Relaxed structures: CuSiP2

In CuSiP2, a fraction x of the Cu atoms was replaced by Cd. Every composition used one cell of 8 atoms with 2 of these sites, and the atoms and the lattice relaxed.

CuSiP2 (I-42d), relaxed in r2SCAN+D3(BJ) (our DFT code):
{"group": "I-42d", "cell": {"a": 5.229, "c": 10.21}, "sites": [["Cu", "4a", 0, 0, 0], ["P", "8d", 0.2482, 0.75, 0.125], ["Si", "4b", 0, 0, 0.5]]}

CuSiP2 (I-42d), relaxed in MS1 (VASP):
{"group": "I-42d", "cell": {"a": 5.277, "c": 10.233}, "sites": [["Cu", "4a", 0, 0, 0], ["P", "8d", 0.2484, 0.75, 0.625], ["Si", "4b", 0, 0, 0.5]]}

CuSiP2 (I-42d), relaxed in LDA (CP2K):
{"group": "I-42d", "cell": {"a": 5.197, "c": 10.187}, "sites": [["Cu", "4a", 0, 0, 0], ["P", "8d", 0.2464, 0.75, 0.125], ["Si", "4b", 0, 0, 0.5]]}

CdCuSi2P4 (I-4), relaxed in PBEsol (our DFT code):
{"group": "I-4", "cell": {"a": 5.436, "c": 10.367}, "sites": [["Cd", "2c", 0, 0.5, 0.25], ["Cu", "2a", 0, 0, 0], ["P", "8g", 0.2301, 0.2695, 0.8849], ["Si", "2b", 0, 0, 0.5], ["Si", "2d", 0, 0.5, 0.75]]}

CdCuSi2P4 (I-4), relaxed in r2SCAN+D3(BJ) (our DFT code):
{"group": "I-4", "cell": {"a": 5.461, "c": 10.272}, "sites": [["Cd", "2c", 0, 0.5, 0.25], ["Cu", "2a", 0, 0, 0], ["P", "8g", 0.2273, 0.7308, 0.6151], ["Si", "2b", 0, 0, 0.5], ["Si", "2d", 0, 0.5, 0.75]]}

CdCuSi2P4 (I-4), relaxed in MS1 (VASP):
{"group": "I-4", "cell": {"a": 5.503, "c": 10.318}, "sites": [["Cd", "2c", 0, 0.5, 0.25], ["Cu", "2a", 0, 0, 0], ["P", "8g", 0.2247, 0.732, 0.6154], ["Si", "2b", 0, 0, 0.5], ["Si", "2d", 0, 0.5, 0.75]]}

CdCuSi2P4 (I-4), relaxed in LDA (CP2K):
{"group": "I-4", "cell": {"a": 5.402, "c": 10.313}, "sites": [["Cd", "2c", 0, 0.5, 0.25], ["Cu", "2a", 0, 0, 0], ["P", "8g", 0.2299, 0.73, 0.6151], ["Si", "2b", 0, 0, 0.5], ["Si", "2d", 0, 0.5, 0.75]]}

CdSiP2 (I-42d), relaxed in r2SCAN (our DFT code):
{"group": "I-42d", "cell": {"a": 5.695, "c": 10.482}, "sites": [["Cd", "4a", 0, 0, 0], ["P", "8d", 0.2038, 0.75, 0.625], ["Si", "4b", 0, 0, 0.5]]}

CdSiP2 (I-42d), relaxed in r2SCAN+D3(BJ) (our DFT code):
{"group": "I-42d", "cell": {"a": 5.668, "c": 10.424}, "sites": [["Cd", "4a", 0, 0, 0], ["P", "8d", 0.2043, 0.75, 0.625], ["Si", "4b", 0, 0, 0.5]]}

CdSiP2 (I-42d), relaxed in LDA (CP2K):
{"group": "I-42d", "cell": {"a": 5.605, "c": 10.449}, "sites": [["Cd", "4a", 0, 0, 0], ["P", "8d", 0.2069, 0.75, 0.625], ["Si", "4b", 0, 0, 0.5]]}
